Relaxed structures: FePt3

In FePt3, one Pt atom in 24 was replaced by Li, Ge or Mo. All runs used one cell of 32 atoms, in which the atoms and the lattice relaxed.

Li substituting for Pt in FePt3 (Pm-3m), 1 in 24, spin-polarized, not the ground state, relaxed in PBEsol:
{"group": "P4/mmm", "cell": {"a": 7.705, "c": 7.681}, "sites": [["Fe", "4j", 0.2499, 0.2499, 0], ["Fe", "4k", 0.249, 0.249, 0.5], ["Li", "1a", 0, 0, 0], ["Pt", "1b", 0, 0, 0.5], ["Pt", "1c", 0.5, 0.5, 0], ["Pt", "1d", 0.5, 0.5, 0.5], ["Pt", "2e", 0, 0.5, 0.5], ["Pt", "2f", 0, 0.5, 0], ["Pt", "8s", 0, 0.2469, 0.2445], ["Pt", "8t", 0.2488, 0.5, 0.2507]]}

Li substituting for Pt in FePt3 (Pm-3m), 1 in 24, spin-polarized, not the ground state, relaxed in r2SCAN:
{"group": "P4/mmm", "cell": {"a": 7.773, "c": 7.728}, "sites": [["Fe", "4j", 0.2502, 0.2502, 0], ["Fe", "4k", 0.2491, 0.2491, 0.5], ["Li", "1a", 0, 0, 0], ["Pt", "1b", 0, 0, 0.5], ["Pt", "1c", 0.5, 0.5, 0], ["Pt", "1d", 0.5, 0.5, 0.5], ["Pt", "2e", 0, 0.5, 0.5], ["Pt", "2f", 0, 0.5, 0], ["Pt", "8s", 0, 0.2468, 0.2438], ["Pt", "8t", 0.2488, 0.5, 0.2506]]}

Ge substituting for Pt in FePt3 (Pm-3m), 1 in 24, spin-polarized, not the ground state, relaxed in PBEsol:
{"group": "P4/mmm", "cell": {"a": 7.745, "c": 7.654}, "sites": [["Fe", "4j", 0.2567, 0.2567, 0], ["Fe", "4k", 0.2488, 0.2488, 0.5], ["Ge", "1a", 0, 0, 0], ["Pt", "1b", 0, 0, 0.5], ["Pt", "1c", 0.5, 0.5, 0], ["Pt", "1d", 0.5, 0.5, 0.5], ["Pt", "2e", 0, 0.5, 0.5], ["Pt", "2f", 0, 0.5, 0], ["Pt", "8s", 0, 0.248, 0.2432], ["Pt", "8t", 0.2491, 0.5, 0.2517]]}

Ge substituting for Pt in FePt3 (Pm-3m), 1 in 24, spin-polarized, not the ground state, relaxed in r2SCAN:
{"group": "P4/mmm", "cell": {"a": 7.83, "c": 7.677}, "sites": [["Fe", "4j", 0.2577, 0.2577, 0], ["Fe", "4k", 0.249, 0.249, 0.5], ["Ge", "1a", 0, 0, 0], ["Pt", "1b", 0, 0, 0.5], ["Pt", "1c", 0.5, 0.5, 0], ["Pt", "1d", 0.5, 0.5, 0.5], ["Pt", "2e", 0, 0.5, 0.5], ["Pt", "2f", 0, 0.5, 0], ["Pt", "8s", 0, 0.2476, 0.242], ["Pt", "8t", 0.2491, 0.5, 0.2515]]}

Mo substituting for Pt in FePt3 (Pm-3m), 1 in 24, spin-polarized, not the ground state, relaxed in PBEsol (doubtful):
{"group": "P4/mmm", "cell": {"a": 7.7, "c": 7.736}, "sites": [["Fe", "4j", 0.2495, 0.2495, 0], ["Fe", "4k", 0.2493, 0.2493, 0.5], ["Mo", "1a", 0, 0, 0], ["Pt", "1b", 0, 0, 0.5], ["Pt", "1c", 0.5, 0.5, 0], ["Pt", "1d", 0.5, 0.5, 0.5], ["Pt", "2e", 0, 0.5, 0.5], ["Pt", "2f", 0, 0.5, 0], ["Pt", "8s", 0, 0.2485, 0.2448], ["Pt", "8t", 0.2492, 0.5, 0.2511]]}

Mo substituting for Pt in FePt3 (Pm-3m), 1 in 24, spin-polarized, not the ground state, relaxed in r2SCAN (doubtful):
{"group": "P4/mmm", "cell": {"a": 7.769, "c": 7.794}, "sites": [["Fe", "4j", 0.2516, 0.2516, 0], ["Fe", "4k", 0.2495, 0.2495, 0.5], ["Mo", "1a", 0, 0, 0], ["Pt", "1b", 0, 0, 0.5], ["Pt", "1c", 0.5, 0.5, 0], ["Pt", "1d", 0.5, 0.5, 0.5], ["Pt", "2e", 0, 0.5, 0.5], ["Pt", "2f", 0, 0.5, 0], ["Pt", "8s", 0, 0.2487, 0.2443], ["Pt", "8t", 0.2493, 0.5, 0.2515]]}
